Relaxed structures: TaSSe

Sheets with different numbers of (0001) layers were taken from layered TaSSe, stacked as in the bulk. Indices refer to the conventional cell of the ordered crystal (R3m). Each sheet stands free in vacuum, and its atoms and in-plane lattice relaxed.

TaSSe (R3m), relaxed in PBE+D3(BJ) (GPAW):
{"group": "R3m", "cell": {"a": 3.36, "c": 18.358}, "sites": [["S", "3a", 0, 0, 0.5868], ["Se", "3a", 0, 0, 0.4097], ["Ta", "3a", 0, 0, 0.1705]]}

A sheet of TaSSe (R3m), 2 layers, relaxed in PBE+D3(BJ) (GPAW):
6
Lattice="3.367 0 0 -1.6835 2.9159 0 0 0 22.3801" pbc="T T F"
Se 0 1.944 6.491
Ta 0 0 8.224
S 0 1.944 9.739
Se 0 0 12.639
Ta 1.683 0.972 14.366
S 0 0 15.89

A sheet of TaSSe (R3m), 3 layers, relaxed in PBE+D3(BJ) (GPAW):
9
Lattice="3.3647 0 0 -1.6823 2.9139 0 0 0 28.512" pbc="T T F"
Se 0 1.943 6.486
Ta 0 0 8.219
S 0 1.943 9.736
Se 0 0 12.633
Ta 1.682 0.971 14.36
S 0 0 15.881
Se 1.682 0.971 18.775
Ta 0 1.943 20.502
S 1.682 0.971 22.028

A sheet of TaSSe (R3m), 4 layers, relaxed in PBE+D3(BJ) (GPAW):
12
Lattice="3.3635 0 0 -1.6818 2.9129 0 0 0 34.6439" pbc="T T F"
Se 0 1.942 6.483
Ta 0 0 8.217
S 0 1.942 9.733
Se 0 0 12.631
Ta 1.682 0.971 14.359
S 0 0 15.879
Se 1.682 0.971 18.767
Ta 0 1.942 20.494
S 1.682 0.971 22.015
Se 0 1.942 24.908
Ta 0 0 26.635
S 0 1.942 28.161
